Monoclinic TaTi2Sn2Se10 from first principles

The starting structure is that of SnSe2 (P-3m1), with 2/5 of the Sn replaced by Ti and 1/5 of the Sn replaced by Ta in one ordered arrangement.

How was it computed?
Structure relaxed by r2SCAN+D3(BJ) in our DFT code. Also run on that structure: the hybrid HSE06+D3(BJ) (our DFT code). Relaxed separately: rVV10 (our DFT code).

Computing times, on virtual CPUs of a shared AMD EPYC server
Method | k-points | One run
r2SCAN+D3(BJ) (our DFT code) | 6×6×6 | 2.9 min on 2 CPUs
r2SCAN+D3(BJ) (GPAW) | 6×6×6 | not given
rVV10 (our DFT code) | 6×6×6 | 2.2 min on 2 CPUs
OFR2 (VASP) | 6×6×6 | not given
MS-PBEl (VASP) | 6×6×6 | not given
r2SCAN+D3(BJ)-ATM (our DFT code) | 6×6×6 | 1.7 min on 2 CPUs
HSE06+D3(BJ) (our DFT code) | 6×6×6 | 1.8 min on 16 CPUs
One run is the wall time to compute the 15-atom cell from scratch, at fixed geometry with those k-points, plus any analysis of its bands, orbitals and charges, which differs between methods.

HSE06+D3(BJ) tends to make a metal's bands too wide and its moments too large, so a GGA is often nearer to measurement. The density of states is a broadened average over interpolated bands, and can be 20% or more from the value at the Fermi level itself.

Where are the atoms?
The crystal is monoclinic (C2/m). Its primitive cell in POSCAR format:
TaTi2Sn2Se10
1.0
3.1682 -9.3603 -0.002
3.1682 9.3603 -0.002
-0.0038 0 6.0866
Ti Se Sn Ta
2 10 2 1
Direct
0.5922 0.4078 0
0.4078 0.5922 0
0.5358 0.1536 0.2535
0.2665 0.0767 0.7512
0.7335 0.9233 0.2488
0.4642 0.8464 0.7465
0.9233 0.7335 0.2488
0.6714 0.6714 0.7462
0.1536 0.5358 0.2535
0.8464 0.4642 0.7465
0.3286 0.3286 0.2538
0.0767 0.2665 0.7512
0.7968 0.2032 0
0.2032 0.7968 0
0 0 0

What does the calculation predict?
Method | Formation energy (eV/atom) | Volume per atom (Å³) | Bulk modulus (GPa) | Density of states within 0.4 eV of E_F (states/eV per atom)
r2SCAN+D3(BJ) | −0.841 | 24.07 | n/a | 0.29
HSE06+D3(BJ) | n/a | n/a | n/a | 0.22
rVV10 | −0.671 | 24.78 | 38 | 0.41

It has no band gap in r2SCAN+D3(BJ), and the states at the Fermi level are mainly Ti d and Se p. It has none in HSE06+D3(BJ) either.

What is known of its stability?
At 0 K, rVV10 finds it unstable, with imaginary vibration at the zone centre (down to 61i cm⁻¹).